Relaxed structures: NiSb2

In NiSb2, every Sb atom was replaced by P, As or Pb. Each began in the structure of NiSb2, and the atoms and the lattice relaxed within its symmetry.

NiSb2 (Pnnm), relaxed in PBE (VASP):
{"group": "Pnnm", "cell": {"a": 5.221, "b": 6.369, "c": 3.896}, "sites": [["Ni", "2a", 0, 0, 0], ["Sb", "4g", 0.2206, 0.3584, 0]]}

NiSb2 (Pnnm), relaxed in revPBE (SIESTA):
{"group": "Pnnm", "cell": {"a": 5.302, "b": 6.436, "c": 3.921}, "sites": [["Ni", "2a", 0, 0, 0], ["Sb", "4g", 0.2189, 0.359, 0]]}

NiP2 (Pnnm), relaxed in PBE (VASP):
{"group": "Pnnm", "cell": {"a": 4.382, "b": 5.483, "c": 3.48}, "sites": [["Ni", "2a", 0, 0, 0], ["P", "4g", 0.1998, 0.3781, 0]]}

NiP2 (Pnnm), relaxed in revPBE (SIESTA):
{"group": "Pnnm", "cell": {"a": 4.425, "b": 5.527, "c": 3.502}, "sites": [["Ni", "2a", 0, 0, 0], ["P", "4g", 0.1991, 0.3784, 0]]}

NiAs2 (Pnnm), relaxed in PBE (VASP):
{"group": "Pnnm", "cell": {"a": 4.779, "b": 5.834, "c": 3.595}, "sites": [["As", "4g", 0.2063, 0.3685, 0], ["Ni", "2a", 0, 0, 0]]}

NiAs2 (Pnnm), relaxed in revPBE (SIESTA):
{"group": "Pnnm", "cell": {"a": 4.887, "b": 5.905, "c": 3.612}, "sites": [["As", "4g", 0.2047, 0.3692, 0], ["Ni", "2a", 0, 0, 0]]}

NiPb2 (Pnnm), relaxed in revPBE (SIESTA):
{"group": "Pnnm", "cell": {"a": 6.342, "b": 6.614, "c": 3.562}, "sites": [["Ni", "2a", 0, 0, 0], ["Pb", "4g", 0.2212, 0.3454, 0]]}

NiPb2 (Pnnm), held on the lattice of NiSb2, relaxed in PBE (VASP):
{"group": "Pnnm", "cell": {"a": 5.221, "b": 6.369, "c": 3.896}, "sites": [["Ni", "2a", 0, 0, 0], ["Pb", "4g", 0.234, 0.3462, 0]]}

NiPb2 (Pnnm), held on the lattice of NiSb2, relaxed in revPBE (SIESTA):
{"group": "Pnnm", "cell": {"a": 5.304, "b": 6.436, "c": 3.92}, "sites": [["Ni", "2a", 0, 0, 0], ["Pb", "4g", 0.233, 0.3464, 0]]}
